Sc4IrNi2Zn (R-3m)

The starting structure is a calculated one from the Alexandria database (agm004800583).

VASP relaxed the cell in r2SCAN, with PBE PAW potentials (Sc_sv, Ni, Zn, Ir), a 450 eV cutoff, Gaussian smearing of 0.1 eV. That geometry also served for BEEF-vdW (VASP). A copy was also relaxed with PBEsol (VASP) and the machine-learned potential MACE-MPA-0.

Computing times, on virtual CPUs of a shared Intel Xeon server
Method | k-points | One run
r2SCAN (VASP) | 10×10×10 | not given
PBEsol (VASP) | 10×10×10 | not given
BEEF-vdW (VASP) | 10×10×10 | not given
MACE-MPA-0 | n/a | under 1 s on 1 CPU
PBEsol+DMFT (w2dynamics) | 8×8×8 | 6.3 min on 8 CPUs
One run is the wall time to compute the 8-atom cell from scratch, at fixed geometry with those k-points, plus any analysis of its bands, orbitals and charges, which differs between methods. DMFT's k-points and times are for primitive cells, which can have fewer atoms, and one run covers its bands and all the iterations of its loop.

The properties listed below are for a state with no moment on Ni. BEEF-vdW is a GGA with nonlocal correlation for dispersion forces, fitted with surface chemistry in mind. The density of states is a broadened average over interpolated bands, and can be 20% or more from the value at the Fermi level itself. The k-mesh alone can make changes of about 3% in the density of states, so its trend here is hardly resolved.

Property | Method and value
Formation energy (eV/atom) | r2SCAN gives −0.645, PBEsol gives −0.607, MACE-MPA-0 gives −0.613
Volume per atom (Å³) | r2SCAN gives 16.65, PBEsol gives 16.23, MACE-MPA-0 gives 16.91
Bulk modulus (GPa) | MACE-MPA-0 gives 107
Density of states at E_F (states/eV per atom) | r2SCAN gives 0.58, PBEsol gives 0.62, BEEF-vdW gives 0.65

It has no band gap in r2SCAN, and the states at the Fermi level are mainly Ni d and Sc d. Dynamical mean-field theory (PBEsol+DMFT in w2dynamics; U = 8.5 eV and J = 0.93 eV on Ni d) describes the paramagnet at 600 K. Such results depend on U and J. The paramagnet is a Fermi liquid. It has a mass enhancement of 1.1 and no large unscreened d moment.

At 0 K, MACE-MPA-0 finds no imaginary vibration in a supercell of 64 atoms.

The crystal is trigonal (R-3m). Its primitive cell in POSCAR format:
Sc4IrNi2Zn
1.0
-3.9326 2.2705 0
0 4.541 0
-1.3109 -2.2705 -7.461
Sc Ni Zn Ir
4 2 1 1
Direct
0.1223 0.7554 0.633
0.8777 0.2446 0.367
0.373 0.2539 0.8809
0.627 0.7461 0.1191
0.2504 0.4992 0.2488
0.7496 0.5008 0.7512
0.5 0 0.5
0 0 0